Relaxed structures from a DFT study of interstitial As in MgF2 (P42/mnm)

They can include metastable forms and reference structures, such as a clean host or a free molecule. Learned potentials proposed many of the starting structures, and made any amorphous part.

A periodic cell (AsF52Mg26, charge -3), relaxed in r2SCAN:
79
Lattice="9.2388 0 -3.0447 0 4.6194 -9.1341 4.6194 9.2388 0" pbc="T T T"
F 8.253 9.958 -10.953
F 8.341 5.514 -10.692
Mg 6.972 6.96 -10.697
Mg 11.543 11.535 -10.619
F 10.16 12.973 -10.633
F 10.241 8.517 -10.371
Mg 9.223 4.604 -9.175
As 2.332 4.627 -9.105
Mg 4.719 4.804 -9.11
F 6.199 6.04 -9.131
F 10.632 6.013 -9.114
F 3.233 7.926 -9.131
F 7.822 7.92 -9.142
Mg 4.632 9.244 -9.139
Mg 9.077 9.52 -9.133
F 6.032 10.561 -9.141
F 10.772 10.619 -9.062
F 8.426 11.418 -9.149
F 7.667 3.354 -9.043
Mg 2.277 6.896 -7.674
Mg 11.485 7.018 -7.674
Mg 6.932 11.639 -7.664
F 5.518 3.752 -7.559
F 8.371 5.584 -7.646
Mg 6.964 6.976 -7.576
F 5.57 8.359 -7.589
F 10.064 8.385 -7.619
F 3.718 10.149 -7.609
F 12.996 10.201 -7.592
Mg 11.535 11.578 -7.582
F 4.184 6.026 -7.364
F 5.039 12.478 -7.402
F 8.143 10.002 -7.348
F 10.606 6.096 -6.172
F 12.281 7.944 -6.16
F 7.852 3.238 -6.089
Mg 4.621 4.689 -6.07
Mg 9.245 4.67 -6.146
Mg 4.629 9.254 -6.087
F 10.644 10.627 -6.093
F 3.219 3.261 -6.04
F 6.226 5.914 -6.011
F 7.884 7.775 -6.011
F 3.191 7.937 -6.043
Mg 9.246 9.197 -6.042
F 6.045 10.597 -6.008
F 10.359 3.876 -4.842
Mg 2.32 2.312 -4.561
Mg 6.957 2.29 -4.601
F 0.874 3.699 -4.601
F 5.504 3.669 -4.59
F 8.438 5.488 -4.562
Mg 11.523 6.881 -4.605
F 5.534 8.264 -4.597
F 12.976 10.115 -4.621
F 3.721 5.606 -4.542
Mg 7.012 6.853 -4.5
F 10.122 8.281 -4.541
F 8.381 10.162 -4.538
F 6.197 1.29 -3.131
F 1.426 1.357 -3.075
F 10.085 2.452 -3.058
F 7.736 3.244 -3.127
F 3.219 3.269 -3.125
Mg 9.425 4.349 -3.057
Mg 4.631 4.614 -3.054
F 6.064 5.934 -3.09
F 12.297 7.828 -3.068
F 7.861 7.865 -3.052
Mg 4.629 9.181 -3.071
F 10.676 5.95 -3.034
Mg 9.281 9.261 -3.016
F 5.116 7.875 -1.77
F 4.179 1.36 -1.741
F 3.696 5.517 -1.551
Mg 2.325 2.219 -1.456
F 5.54 3.709 -1.532
Mg 6.987 6.981 -1.45
Mg 4.542 9.055 -0.034

A periodic cell (AsF52Mg26, charge -1), relaxed in r2SCAN:
79
Lattice="9.2388 0 -3.0447 0 4.6194 -9.1341 4.6194 9.2388 0" pbc="T T T"
F 8.39 5.513 -10.693
Mg 7.003 6.954 -10.708
F 8.282 10.067 -10.75
F 10.19 8.392 -10.59
Mg 11.511 11.554 -10.615
F 10.124 12.994 -10.624
F 7.854 7.891 -9.151
F 8.083 11.977 -9.184
F 7.65 3.339 -9.06
As 2.38 4.548 -9.148
Mg 9.207 4.605 -9.135
Mg 4.806 4.866 -9.11
F 6.252 6.063 -9.13
F 1.239 6.376 -9.096
F 3.227 7.896 -9.14
Mg 4.624 9.242 -9.136
Mg 9.182 9.318 -9.132
F 6.009 10.594 -9.129
F 10.621 10.645 -9.097
F 5.484 3.752 -7.589
F 8.41 5.596 -7.606
Mg 11.496 6.939 -7.631
Mg 2.395 7 -7.564
Mg 6.99 6.986 -7.575
F 10.064 8.312 -7.633
F 5.555 8.358 -7.599
F 3.682 10.142 -7.597
F 12.984 10.223 -7.613
Mg 6.848 11.556 -7.571
Mg 11.508 11.574 -7.591
F 8.287 10.128 -7.532
F 4.136 6.014 -7.392
F 5.073 12.507 -7.405
F 12.262 7.949 -6.153
F 7.831 3.245 -6.091
F 3.188 3.273 -6.074
Mg 9.25 4.617 -6.098
Mg 4.641 4.676 -6.066
F 1.445 5.977 -6.116
F 10.655 5.988 -6.116
F 7.848 7.88 -6.051
Mg 9.255 9.246 -6.075
Mg 4.621 9.254 -6.08
F 10.672 10.619 -6.091
F 6.217 5.936 -6.041
F 3.145 7.966 -6.01
F 6.086 10.55 -6.024
Mg 2.316 2.312 -4.567
Mg 6.988 2.293 -4.589
F 0.863 3.669 -4.575
F 5.512 3.653 -4.574
F 10.2 3.718 -4.625
F 8.425 5.553 -4.559
Mg 6.992 6.928 -4.553
Mg 11.524 6.906 -4.601
F 5.505 8.274 -4.587
F 10.094 8.284 -4.561
F 13.027 10.124 -4.581
F 8.389 10.2 -4.556
F 3.747 5.601 -4.55
F 6.215 1.308 -3.113
F 7.888 3.221 -3.098
F 3.155 3.327 -3.113
Mg 4.63 4.612 -3.06
Mg 9.308 4.571 -3.056
F 6.098 5.906 -3.133
Mg 4.601 9.198 -3.075
F 1.453 1.349 -3.046
F 10.647 5.994 -3.03
F 12.273 7.831 -3.049
F 7.82 7.874 -3.032
Mg 9.277 9.272 -3.035
F 5.093 7.861 -1.753
F 4.175 1.394 -1.727
Mg 2.407 2.315 -1.563
Mg 6.846 6.866 -1.578
F 5.574 3.732 -1.54
F 3.699 5.51 -1.538
Mg 4.514 9.016 -0.018

A periodic cell (AsF52Mg26, charge +1), relaxed in r2SCAN:
79
Lattice="9.2388 0 -3.0447 0 4.6194 -9.1341 4.6194 9.2388 0" pbc="T T T"
As 10.46 6.646 -10.693
Mg 6.885 6.891 -10.682
F 10.097 8.579 -10.677
F 8.239 10.164 -10.682
Mg 11.494 11.454 -10.679
F 10.169 12.903 -10.731
F 7.935 5.19 -10.629
F 3.393 7.895 -9.373
Mg 4.66 9.399 -9.262
Mg 4.706 4.512 -9.21
F 7.838 7.813 -9.156
F 12.493 12.246 -9.158
F 7.877 12.443 -9.184
Mg 9.095 4.491 -9.113
F 5.91 6.098 -9.107
Mg 9.124 9.334 -9.107
F 10.572 10.643 -9.123
F 6.024 10.717 -9.109
F 10.538 5.876 -8.785
F 10.133 8.342 -7.668
F 5.627 3.678 -7.648
F 0.95 3.853 -7.63
F 3.853 5.335 -7.641
F 8.219 5.418 -7.616
Mg 6.976 6.902 -7.632
Mg 3.687 7.19 -7.635
F 5.383 8.246 -7.633
F 3.659 10.021 -7.639
F 8.27 10.165 -7.586
Mg 11.55 11.489 -7.591
Mg 6.966 11.649 -7.636
F 12.95 10.155 -7.546
F 6.007 10.728 -6.17
F 3.263 3.215 -6.095
F 7.848 3.174 -6.073
Mg 4.718 4.519 -6.082
Mg 9.241 4.576 -6.109
F 10.607 6.01 -6.09
F 5.94 6.089 -6.143
F 7.826 7.842 -6.147
Mg 9.236 9.231 -6.106
F 10.597 10.642 -6.092
Mg 4.654 9.398 -6.01
F 3.378 7.899 -5.902
F 8.257 5.531 -4.657
Mg 2.321 2.311 -4.606
Mg 6.926 2.28 -4.574
F 0.854 3.626 -4.572
F 5.604 3.725 -4.562
F 10.154 3.721 -4.553
F 3.748 5.527 -4.627
Mg 11.508 6.912 -4.592
Mg 6.909 6.971 -4.604
F 10.144 8.328 -4.593
F 5.595 8.422 -4.575
F 8.297 10.126 -4.606
F 12.851 10.072 -4.571
Mg 2.349 6.947 -4.502
F 1.417 1.404 -3.095
F 5.951 1.437 -3.078
F 3.257 3.239 -3.127
Mg 4.646 4.642 -3.098
Mg 9.117 4.705 -3.127
F 10.569 6.014 -3.094
F 6.01 6.061 -3.096
F 12.476 7.66 -3.05
F 7.843 7.84 -3.076
Mg 13.697 9.147 -3.073
Mg 9.227 9.238 -3.088
F 7.88 3.163 -3.041
F 3.219 7.847 -3.026
Mg 4.637 9.239 -3.019
Mg 2.368 2.336 -1.642
F 5.616 3.801 -1.564
F 3.709 5.563 -1.62
Mg 6.906 6.971 -1.566
F 3.751 0.896 -1.538
F 5.463 8.266 -1.527
F 1.34 1.251 -0.397

A periodic cell (AsF52Mg26, charge +3), relaxed in r2SCAN:
79
Lattice="9.2388 0 -3.0447 0 4.6194 -9.1341 4.6194 9.2388 0" pbc="T T T"
F 8.33 5.41 -10.706
F 10.127 8.333 -10.743
Mg 7.125 6.909 -10.627
F 8.198 10.051 -10.567
Mg 11.55 11.535 -10.592
F 10.244 12.976 -10.621
F 5.775 6.176 -9.302
F 1.291 5.997 -9.195
F 10.586 6.055 -9.187
Mg 4.641 4.442 -9.072
Mg 9.272 4.573 -9.1
F 3.377 7.801 -9.12
F 7.879 7.772 -9.11
Mg 9.243 9.214 -9.089
F 10.584 10.65 -9.113
F 5.938 10.761 -9.093
F 7.886 12.338 -9.075
F 12.514 12.391 -9.072
Mg 4.599 9.402 -9.046
Mg 4.647 13.552 -9.024
F 3.668 5.482 -7.674
F 8.18 5.494 -7.713
Mg 11.488 6.937 -7.651
Mg 2.366 6.977 -7.608
Mg 6.861 6.983 -7.606
F 5.564 8.43 -7.611
F 10.176 8.365 -7.595
F 8.271 10.054 -7.574
Mg 11.548 11.479 -7.601
F 0.999 3.683 -7.514
F 5.628 3.735 -7.545
F 3.651 10.135 -7.534
F 12.936 10.08 -7.503
Mg 6.966 11.486 -7.532
Mg 9.119 4.848 -6.172
Mg 4.577 4.659 -6.109
F 5.959 6.054 -6.116
F 10.526 6.122 -6.106
F 7.892 7.732 -6.07
F 3.238 7.841 -6.08
Mg 9.203 9.197 -6.072
Mg 4.625 9.264 -6.06
F 10.569 10.663 -6.079
F 3.288 3.179 -6.046
F 6.004 10.676 -5.982
F 7.969 3.113 -5.921
As 9.666 2.269 -4.568
F 3.602 5.518 -4.614
Mg 6.897 6.894 -4.58
Mg 11.494 6.889 -4.556
F 5.586 8.327 -4.601
F 10.239 8.402 -4.558
Mg 2.373 2.346 -4.525
Mg 6.605 2.292 -4.523
F 5.522 3.839 -4.532
F 10.349 4.034 -4.542
F 8.23 5.442 -4.547
F 12.837 9.978 -4.516
F 8.313 10.09 -4.479
F 0.916 3.746 -4.425
F 7.941 3.099 -3.149
Mg 4.544 4.803 -3.086
Mg 4.584 8.956 -3.113
F 1.295 1.381 -2.956
F 3.386 3.155 -3.001
F 5.943 6.111 -3.016
F 10.543 6.14 -2.99
F 3.224 7.677 -3.036
F 7.9 7.661 -3.042
F 12.48 7.693 -3.028
Mg 9.23 9.04 -3.039
F 5.802 1.544 -2.861
Mg 9.174 4.834 -2.949
F 3.635 0.621 -1.507
Mg 4.252 2.359 -1.472
F 5.562 3.78 -1.525
F 3.64 5.483 -1.489
Mg 6.928 6.924 -1.477
F 5.551 8.355 -1.519

A periodic cell (AsF52Mg26, charge +5), relaxed in r2SCAN:
79
Lattice="9.2388 0 -3.0447 0 4.6194 -9.1341 4.6194 9.2388 0" pbc="T T T"
F 8.496 5.92 -10.954
F 9.974 7.916 -10.935
F 9.925 12.628 -10.823
F 8.416 10.252 -10.686
Mg 6.592 6.947 -10.581
Mg 11.532 11.511 -10.595
F 7.695 7.899 -9.271
F 10.723 10.479 -9.175
F 12.393 12.553 -9.183
Mg 4.701 4.431 -9.117
Mg 9.371 4.54 -9.069
F 6.097 5.83 -9.148
F 1.433 5.936 -9.143
F 3.16 7.841 -9.109
Mg 4.626 9.163 -9.109
Mg 9.153 9.262 -9.123
F 6.057 10.658 -9.102
F 7.777 12.471 -9.149
Mg 4.71 12.063 -9.049
F 3.809 5.448 -7.688
F 8.405 5.605 -7.728
Mg 6.939 6.913 -7.654
F 9.994 8.211 -7.671
F 3.933 10.44 -7.741
F 5.471 3.509 -7.568
Mg 11.503 6.991 -7.606
F 5.43 8.252 -7.617
F 8.374 10.166 -7.611
F 13.096 10.262 -7.565
Mg 11.588 11.484 -7.627
F 5.537 12.859 -7.557
Mg 2.666 6.897 -7.462
Mg 7.118 11.588 -7.498
Mg 9.095 4.699 -6.157
F 6.046 5.918 -6.204
F 1.491 6 -6.173
Mg 4.617 4.617 -6.094
F 10.694 5.921 -6.052
F 7.727 7.849 -6.107
F 12.364 7.995 -6.056
F 3.147 8.061 -6.066
Mg 9.163 9.15 -6.121
Mg 4.688 9.324 -6.072
F 10.705 10.411 -6.123
F 6.123 10.627 -6.081
F 7.741 3.235 -6.013
F 3.189 3.315 -5.984
Mg 6.567 2.336 -4.725
Mg 6.734 6.885 -4.69
F 8.318 5.622 -4.622
F 3.76 5.724 -4.621
Mg 11.558 6.955 -4.638
F 5.475 8.306 -4.583
F 8.423 10.223 -4.577
Mg 2.291 2.324 -4.535
F 0.823 3.632 -4.455
F 5.425 3.785 -4.501
F 9.913 8.025 -4.438
F 8.497 1.32 -4.292
F 9.975 3.312 -4.272
F 6.067 1.392 -3.078
Mg 4.53 4.802 -3.072
F 10.894 5.853 -3.071
Mg 9.148 6.433 -3.134
F 7.784 7.823 -3.084
Mg 4.698 9.21 -3.072
Mg 9.218 9.315 -3.081
As 9.234 2.308 -3.045
F 7.797 3.299 -3.036
F 3.136 3.402 -3.041
F 6.07 6.004 -3.04
F 12.195 7.993 -3.026
F 1.538 1.334 -2.919
Mg 2.636 2.289 -1.606
F 5.323 3.71 -1.576
F 3.909 0.906 -1.477
Mg 6.923 6.925 -1.527
F 5.433 8.226 -1.504
F 3.918 5.836 -1.374

A periodic cell (AsF52Mg26, charge -2, atomic moments summing to 0.5 μB), relaxed in r2SCAN:
79
Lattice="9.2388 0 -3.0447 0 4.6194 -9.1341 4.6194 9.2388 0" pbc="T T T"
F 8.231 9.904 -10.942
F 8.336 5.521 -10.665
Mg 6.97 6.969 -10.695
F 10.164 12.967 -10.653
Mg 11.532 11.52 -10.622
F 10.264 8.579 -10.375
F 10.647 6.011 -9.164
F 8.373 11.44 -9.201
F 7.679 3.342 -9.059
As 2.327 4.625 -9.138
Mg 9.209 4.611 -9.137
Mg 4.764 4.771 -9.138
F 6.169 6.069 -9.116
F 3.245 7.92 -9.125
F 7.838 7.92 -9.145
Mg 4.631 9.244 -9.135
Mg 9.089 9.521 -9.12
F 6.018 10.569 -9.146
F 10.743 10.647 -9.051
Mg 11.503 6.994 -7.657
Mg 6.923 11.589 -7.658
F 5.512 3.76 -7.571
F 8.362 5.587 -7.634
Mg 6.985 7.001 -7.583
Mg 2.274 7.057 -7.612
F 5.552 8.346 -7.589
F 10.094 8.375 -7.622
F 3.722 10.154 -7.601
F 13 10.204 -7.588
Mg 11.544 11.583 -7.579
F 3.986 5.916 -7.387
F 8.165 10.004 -7.376
F 5.105 12.542 -7.387
F 10.602 6.085 -6.169
F 7.848 3.241 -6.084
F 3.196 3.276 -6.085
Mg 4.624 4.679 -6.063
Mg 9.235 4.671 -6.131
F 6.154 5.97 -6.05
F 12.348 7.896 -6.129
Mg 9.262 9.197 -6.053
Mg 4.641 9.263 -6.076
F 10.65 10.626 -6.096
F 7.892 7.785 -6.015
F 3.21 7.937 -6.027
F 6.053 10.597 -6.02
F 10.338 3.87 -4.809
Mg 2.32 2.313 -4.567
Mg 6.953 2.283 -4.602
F 0.876 3.702 -4.583
F 5.499 3.664 -4.593
F 8.405 5.494 -4.561
Mg 11.512 6.864 -4.6
F 5.547 8.282 -4.59
F 10.135 8.28 -4.55
F 12.986 10.106 -4.607
F 8.382 10.164 -4.554
F 3.712 5.585 -4.545
Mg 6.995 6.875 -4.523
F 6.197 1.289 -3.119
F 7.757 3.221 -3.133
F 3.208 3.267 -3.115
Mg 9.41 4.349 -3.064
Mg 4.618 4.603 -3.06
F 6.046 5.933 -3.11
F 12.33 7.797 -3.069
Mg 4.635 9.188 -3.073
F 1.444 1.352 -3.045
F 10.126 2.433 -2.994
F 10.66 5.949 -3.035
F 7.852 7.857 -3.017
Mg 13.738 9.093 -3.043
Mg 9.291 9.254 -3.047
F 4.142 1.312 -1.748
F 5.284 7.963 -1.741
Mg 2.337 2.279 -1.474
F 5.537 3.712 -1.536
F 3.708 5.522 -1.547
Mg 6.986 6.81 -1.528

A periodic cell (AsF52Mg26, atomic moments summing to 0.6 μB), relaxed in r2SCAN:
79
Lattice="9.2388 0 -3.0447 0 4.6194 -9.1341 4.6194 9.2388 0" pbc="T T T"
F 7.834 5.126 -10.659
Mg 6.934 6.892 -10.685
F 10.321 8.883 -10.709
F 8.234 10.152 -10.691
Mg 11.453 11.417 -10.677
F 10.131 12.898 -10.715
As 10.431 6.324 -10.649
F 3.373 7.918 -9.418
Mg 4.675 9.374 -9.268
Mg 9.082 4.467 -9.162
Mg 4.706 4.561 -9.194
F 5.957 6.095 -9.153
Mg 9.219 9.282 -9.165
F 7.853 12.491 -9.151
F 7.845 7.821 -9.138
F 6.075 10.645 -9.142
F 12.462 12.234 -9.148
F 10.541 10.721 -9.05
F 10.486 5.845 -8.64
F 5.619 3.709 -7.623
F 8.178 5.388 -7.628
F 3.998 5.503 -7.632
Mg 6.938 6.892 -7.633
Mg 3.448 7.311 -7.638
F 5.323 8.203 -7.626
F 10.165 8.36 -7.64
F 3.672 10.009 -7.635
F 8.302 10.144 -7.63
Mg 11.553 11.519 -7.571
Mg 6.97 11.582 -7.644
F 5.399 12.736 -7.621
F 12.963 10.167 -7.533
F 7.831 7.846 -6.153
F 7.863 3.172 -6.051
F 3.245 3.25 -6.13
Mg 4.712 4.572 -6.083
Mg 9.236 4.603 -6.13
F 10.604 6.037 -6.07
F 6.012 6.066 -6.083
Mg 9.234 9.249 -6.126
F 6.084 10.627 -6.146
F 10.591 10.668 -6.086
Mg 4.665 9.375 -5.992
F 3.361 7.922 -5.859
Mg 2.329 2.324 -4.624
Mg 6.932 2.281 -4.564
F 0.825 3.586 -4.582
F 5.597 3.728 -4.572
F 10.189 3.77 -4.613
F 3.75 5.537 -4.612
F 8.279 5.519 -4.628
Mg 11.523 6.947 -4.603
Mg 6.943 6.963 -4.588
F 5.599 8.399 -4.552
F 10.156 8.376 -4.61
F 12.795 10.01 -4.565
F 8.315 10.145 -4.61
Mg 2.339 6.952 -4.496
F 10.523 6.126 -3.167
F 1.431 1.396 -3.128
F 5.932 1.473 -3.076
F 3.261 3.248 -3.148
F 7.911 3.159 -3.053
Mg 4.66 4.645 -3.097
Mg 9.211 4.675 -3.102
F 6.019 6.067 -3.086
F 12.465 7.64 -3.051
F 7.85 7.858 -3.071
Mg 9.239 9.252 -3.081
F 3.244 7.841 -3.034
Mg 13.708 9.122 -3.027
Mg 4.648 9.242 -2.998
Mg 2.348 2.352 -1.661
F 5.626 3.789 -1.58
F 3.724 5.569 -1.621
Mg 6.933 6.967 -1.555
F 3.727 0.907 -1.54
F 5.475 8.256 -1.51
F 1.195 1.345 -0.525

A periodic cell (AsF52Mg26, charge +2, atomic moments summing to 0.6 μB), relaxed in r2SCAN:
79
Lattice="9.2388 0 -3.0447 0 4.6194 -9.1341 4.6194 9.2388 0" pbc="T T T"
As 10.614 6.659 -10.684
Mg 6.844 6.931 -10.685
F 10.149 8.506 -10.681
F 8.231 10.113 -10.686
Mg 11.473 11.463 -10.684
F 10.206 12.962 -10.72
F 8.128 5.372 -10.622
Mg 4.653 4.452 -9.211
F 3.42 7.782 -9.188
F 7.903 7.771 -9.208
Mg 4.601 9.417 -9.234
F 12.465 12.285 -9.17
F 7.885 12.358 -9.185
Mg 9.123 4.454 -9.09
Mg 9.134 9.343 -9.105
F 10.542 10.673 -9.131
F 5.961 10.752 -9.131
F 5.788 6.183 -8.989
F 10.484 5.953 -8.82
F 10.163 8.368 -7.675
F 5.615 3.72 -7.643
F 0.967 3.899 -7.639
F 3.664 5.23 -7.645
F 8.213 5.392 -7.617
Mg 4.29 6.984 -7.631
Mg 7.121 6.954 -7.637
F 5.562 8.419 -7.646
F 3.632 10.059 -7.636
F 8.218 10.101 -7.585
F 12.883 10.11 -7.572
Mg 11.537 11.508 -7.593
Mg 6.929 11.606 -7.632
F 5.773 6.191 -6.306
F 3.257 3.144 -6.089
F 7.872 3.152 -6.08
Mg 4.667 4.452 -6.071
Mg 9.251 4.573 -6.101
F 10.586 6.038 -6.117
F 3.404 7.788 -6.088
F 7.869 7.804 -6.1
Mg 9.243 9.243 -6.096
F 10.561 10.687 -6.094
F 5.943 10.764 -6.146
Mg 4.606 9.409 -6.041
F 8.197 5.502 -4.675
Mg 2.308 2.286 -4.588
Mg 6.928 2.279 -4.573
F 0.891 3.655 -4.563
F 5.626 3.755 -4.556
F 3.721 5.503 -4.648
Mg 11.483 6.914 -4.599
Mg 6.885 6.983 -4.594
F 5.558 8.419 -4.609
F 10.161 8.357 -4.588
F 8.274 10.1 -4.593
F 12.833 10.054 -4.579
F 10.189 3.756 -4.538
Mg 2.375 6.967 -4.519
F 1.396 1.419 -3.065
F 5.948 1.443 -3.054
F 3.277 3.213 -3.116
Mg 4.623 4.646 -3.093
Mg 9.1 4.707 -3.142
F 10.528 6.033 -3.085
F 5.972 6.072 -3.103
F 7.848 7.814 -3.068
Mg 13.7 9.113 -3.109
Mg 9.216 9.237 -3.083
F 7.903 3.141 -3.028
F 12.455 7.676 -3.046
F 3.245 7.822 -3.031
Mg 4.627 9.249 -3.035
Mg 2.39 2.356 -1.62
F 3.636 5.513 -1.605
Mg 6.892 6.943 -1.571
F 3.719 0.874 -1.508
F 5.571 3.807 -1.534
F 5.496 8.304 -1.54
F 1.263 1.344 -0.352

A periodic cell (AsF52Mg26, charge +4, atomic moments summing to 0.9 μB), relaxed in r2SCAN:
79
Lattice="9.2388 0 -3.0447 0 4.6194 -9.1341 4.6194 9.2388 0" pbc="T T T"
F 8.446 5.841 -10.836
F 10.032 7.999 -10.81
F 9.92 12.639 -10.811
F 8.412 10.259 -10.679
Mg 6.651 6.924 -10.605
Mg 11.524 11.519 -10.591
F 7.692 7.897 -9.239
Mg 9.198 9.198 -9.172
F 10.728 10.479 -9.173
F 12.375 12.567 -9.186
Mg 4.666 4.478 -9.123
Mg 9.321 4.601 -9.103
F 1.564 5.938 -9.142
F 6.075 5.857 -9.142
F 3.188 7.882 -9.11
Mg 4.647 9.167 -9.107
F 6.056 10.668 -9.1
F 7.768 12.482 -9.147
Mg 4.727 12.095 -9.037
F 3.805 5.484 -7.661
F 8.4 5.597 -7.675
F 10.02 8.202 -7.657
F 8.392 10.146 -7.657
F 3.932 10.448 -7.736
F 5.45 3.532 -7.595
Mg 6.938 6.911 -7.646
Mg 11.525 6.97 -7.606
F 5.45 8.278 -7.599
F 13.07 10.273 -7.578
Mg 11.564 11.505 -7.627
Mg 2.591 6.909 -7.5
Mg 7.126 11.565 -7.505
F 5.547 12.844 -7.529
F 6.025 5.942 -6.189
Mg 4.616 4.617 -6.094
Mg 9.148 4.636 -6.124
F 1.506 5.985 -6.139
F 7.716 7.869 -6.101
F 3.17 8.025 -6.07
F 12.359 7.996 -6.058
Mg 9.171 9.157 -6.135
Mg 4.681 9.317 -6.056
F 10.681 10.449 -6.118
F 6.134 10.605 -6.086
F 3.206 3.292 -5.998
F 7.724 3.251 -6.047
F 10.712 5.909 -6.048
Mg 6.64 2.325 -4.687
F 8.306 5.635 -4.652
Mg 6.724 6.908 -4.683
F 3.778 5.701 -4.593
Mg 11.566 6.951 -4.641
F 8.402 10.197 -4.592
Mg 2.292 2.324 -4.541
F 0.83 3.638 -4.509
F 5.425 3.75 -4.526
F 5.457 8.327 -4.533
F 8.438 1.238 -4.42
F 10.025 3.393 -4.398
F 9.916 8.022 -4.448
F 6.041 1.352 -3.077
Mg 4.564 4.756 -3.065
F 10.891 5.873 -3.069
Mg 9.129 6.394 -3.147
F 7.788 7.809 -3.086
Mg 9.2 9.31 -3.083
As 9.235 2.309 -3.049
F 7.665 3.297 -3.046
F 3.157 3.375 -3.045
F 6.081 5.99 -3.042
F 12.2 7.978 -3.028
Mg 4.652 9.276 -3.019
F 1.542 1.335 -2.948
Mg 2.58 2.31 -1.582
F 5.355 3.696 -1.56
F 3.876 0.918 -1.492
Mg 6.923 6.925 -1.526
F 5.437 8.216 -1.511
F 3.926 5.828 -1.382

A periodic cell (AsF52Mg26, charge +3), relaxed in r2SCAN:
79
Lattice="9.2388 0 -3.0447 0 4.6194 -9.1341 4.6194 9.2388 0" pbc="T T T"
F 10.337 8.327 -10.984
F 8.297 5.45 -10.686
Mg 6.897 6.768 -10.713
Mg 11.6 11.678 -10.731
F 10.174 12.977 -10.663
F 8.19 10.062 -10.59
Mg 4.621 4.62 -9.161
F 1.364 5.992 -9.231
Mg 4.351 9.287 -9.166
F 7.874 12.449 -9.162
F 12.492 12.429 -9.154
Mg 9.235 4.625 -9.142
F 5.957 6.038 -9.138
F 10.57 6.194 -9.131
F 7.887 7.587 -9.135
F 3.282 7.718 -9.139
As 10.084 8.847 -9.14
Mg 7.118 9.282 -9.143
F 10.76 10.561 -9.146
F 5.96 10.774 -9.135
Mg 2.316 6.709 -7.758
F 5.707 8.521 -7.789
F 5.59 3.723 -7.669
F 8.196 10.069 -7.707
F 12.926 10.17 -7.651
F 0.978 3.85 -7.623
F 8.314 5.441 -7.606
F 3.722 5.464 -7.564
Mg 6.92 6.76 -7.578
F 3.662 10.151 -7.595
Mg 6.975 11.758 -7.574
Mg 11.645 11.653 -7.545
F 10.35 8.344 -7.304
F 7.821 7.847 -6.169
F 3.334 3.204 -6.067
Mg 4.722 4.552 -6.083
Mg 9.269 4.595 -6.089
F 5.965 6.049 -6.09
F 2.715 8.172 -6.11
Mg 4.728 9.426 -6.105
F 10.571 10.713 -6.15
F 6.061 10.775 -6.136
F 7.89 3.215 -6.04
F 10.619 6.006 -6.047
Mg 9.152 9.319 -6.017
F 5.47 8.345 -4.676
Mg 6.927 2.299 -4.569
F 10.17 3.739 -4.563
F 0.992 3.794 -4.604
F 3.761 5.494 -4.619
F 8.285 5.553 -4.633
Mg 6.912 6.965 -4.604
Mg 11.507 6.97 -4.572
F 10.143 8.38 -4.574
F 12.888 10.126 -4.604
Mg 2.353 2.381 -4.544
F 5.607 3.74 -4.532
F 8.268 10.162 -4.54
Mg 2.382 6.756 -4.438
F 5.951 1.429 -3.074
F 1.359 1.451 -3.11
Mg 4.681 4.646 -3.055
Mg 9.14 4.679 -3.145
F 3.288 7.778 -3.052
F 7.869 7.844 -3.11
F 12.523 7.805 -3.101
Mg 13.834 9.25 -3.108
Mg 4.599 9.266 -3.079
Mg 9.218 9.255 -3.052
F 3.308 3.227 -3.007
F 7.84 3.19 -2.996
F 6.026 6.076 -3.036
F 10.598 6.061 -3.003
Mg 2.285 2.294 -1.587
F 3.663 5.518 -1.578
Mg 6.929 7.108 -1.605
F 5.538 8.405 -1.576
F 3.668 0.871 -1.529
F 5.743 3.884 -1.323

A periodic cell (AsF52Mg26, charge +2, atomic moments summing to 0.6 μB), relaxed in r2SCAN:
79
Lattice="9.2388 0 -3.0447 0 4.6194 -9.1341 4.6194 9.2388 0" pbc="T T T"
F 8.419 5.593 -10.697
Mg 6.991 6.932 -10.671
F 8.416 10.201 -10.696
Mg 11.561 11.477 -10.676
F 10.122 8.213 -10.649
F 10.164 12.857 -10.637
Mg 9.088 4.609 -9.19
Mg 4.674 4.653 -9.182
F 1.485 5.956 -9.151
F 6.128 5.973 -9.154
Mg 9.235 9.257 -9.174
F 6.122 10.621 -9.173
F 12.416 12.434 -9.179
F 7.855 12.55 -9.202
Mg 4.654 13.824 -9.15
F 3.243 7.869 -9.11
F 7.836 7.893 -9.149
Mg 4.69 9.248 -9.141
F 10.729 10.52 -9.137
F 5.558 3.64 -7.689
F 10.11 8.23 -7.688
F 3.726 10.12 -7.654
Mg 7.011 11.632 -7.714
F 9.88 3.615 -7.62
F 0.906 3.7 -7.596
F 3.824 5.561 -7.618
F 8.378 5.605 -7.62
Mg 2.333 6.859 -7.647
Mg 6.964 6.977 -7.643
Mg 11.574 7.018 -7.638
F 5.501 8.257 -7.625
F 8.424 10.22 -7.585
F 13.098 10.163 -7.626
Mg 11.589 11.502 -7.65
F 5.981 10.545 -6.397
F 10.818 5.722 -6.286
Mg 4.842 4.612 -6.19
Mg 4.528 9.137 -6.173
Mg 9.382 9.167 -6.17
F 7.748 3.236 -6.09
F 3.221 3.397 -6.142
Mg 9.092 4.612 -6.057
F 6.16 6.005 -6.102
F 3.152 7.799 -6.128
F 7.822 7.963 -6.086
F 10.775 10.521 -6.137
F 1.578 5.716 -5.926
Mg 6.952 2.256 -4.57
F 5.528 3.656 -4.591
F 10.132 3.684 -4.613
Mg 2.399 4.239 -4.589
F 3.825 5.53 -4.589
F 8.418 5.613 -4.557
Mg 6.987 6.962 -4.585
F 5.411 8.213 -4.586
F 10.163 8.181 -4.621
F 12.954 10.108 -4.555
F 8.671 10.216 -4.596
As 6.785 10.597 -4.586
Mg 11.609 6.828 -4.547
F 7.818 3.26 -3.085
F 10.705 5.926 -3.069
F 6.145 6.016 -3.079
F 7.832 7.972 -3.101
F 6.124 1.333 -3.036
F 3.217 3.397 -3.034
Mg 4.845 4.611 -2.999
Mg 9.274 4.577 -3.047
F 3.136 7.802 -3.044
F 12.449 7.827 -3.045
Mg 4.53 9.127 -2.992
Mg 9.426 9.142 -3.021
F 1.352 1.293 -2.771
F 3.817 0.975 -1.613
F 3.83 5.539 -1.56
Mg 6.995 6.958 -1.558
Mg 2.392 2.373 -1.471
F 5.573 3.658 -1.497
F 5.488 8.229 -1.537
